Relaxed structures: KAlGe

In KAlGe, every Al atom was replaced by In or Tl. Each began in the structure of KAlGe, and the atoms and the lattice relaxed within its symmetry.

KAlGe (P-6m2), relaxed in PBEsol (Quantum ESPRESSO):
{"group": "P-6m2", "cell": {"a": 4.255, "c": 5.438}, "sites": [["Al", "1b", 0, 0, 0.5], ["Ge", "1d", "1/3", "2/3", 0.5], ["K", "1e", "2/3", "1/3", 0]]}

KAlGe (P-6m2), relaxed in PBEsol+D3(BJ) (GPAW):
{"group": "P-6m2", "cell": {"a": 4.232, "c": 5.266}, "sites": [["Al", "1b", 0, 0, 0.5], ["Ge", "1d", "1/3", "2/3", 0.5], ["K", "1e", "2/3", "1/3", 0]]}

KAlGe (P-6m2), relaxed in r2SCAN+rVV10 (VASP):
{"group": "P-6m2", "cell": {"a": 4.251, "c": 5.459}, "sites": [["Al", "1b", 0, 0, 0.5], ["Ge", "1d", "1/3", "2/3", 0.5], ["K", "1e", "2/3", "1/3", 0]]}

KInGe (P-6m2), relaxed in PBEsol (Quantum ESPRESSO):
{"group": "P-6m2", "cell": {"a": 4.516, "c": 5.434}, "sites": [["Ge", "1d", "1/3", "2/3", 0.5], ["In", "1b", 0, 0, 0.5], ["K", "1e", "2/3", "1/3", 0]]}

KInGe (P-6m2), relaxed in PBEsol+D3(BJ) (GPAW):
{"group": "P-6m2", "cell": {"a": 4.464, "c": 5.207}, "sites": [["Ge", "1d", "1/3", "2/3", 0.5], ["In", "1b", 0, 0, 0.5], ["K", "1e", "2/3", "1/3", 0]]}

KInGe (P-6m2), relaxed in r2SCAN+rVV10 (VASP):
{"group": "P-6m2", "cell": {"a": 4.513, "c": 5.427}, "sites": [["Ge", "1d", "1/3", "2/3", 0.5], ["In", "1b", 0, 0, 0.5], ["K", "1e", "2/3", "1/3", 0]]}

KTlGe (P-6m2), unstable to distortion according to a learned potential, relaxed in PBEsol (Quantum ESPRESSO):
{"group": "P-6m2", "cell": {"a": 4.597, "c": 5.416}, "sites": [["Ge", "1d", "1/3", "2/3", 0.5], ["K", "1e", "2/3", "1/3", 0], ["Tl", "1b", 0, 0, 0.5]]}

KTlGe (P-6m2), unstable to distortion according to a learned potential, relaxed in PBEsol+D3(BJ) (GPAW):
{"group": "P-6m2", "cell": {"a": 4.536, "c": 5.169}, "sites": [["Ge", "1d", "1/3", "2/3", 0.5], ["K", "1e", "2/3", "1/3", 0], ["Tl", "1b", 0, 0, 0.5]]}

KTlGe (P-6m2), unstable to distortion according to a learned potential, relaxed in r2SCAN+rVV10 (VASP):
{"group": "P-6m2", "cell": {"a": 4.598, "c": 5.366}, "sites": [["Ge", "1d", "1/3", "2/3", 0.5], ["K", "1e", "2/3", "1/3", 0], ["Tl", "1b", 0, 0, 0.5]]}
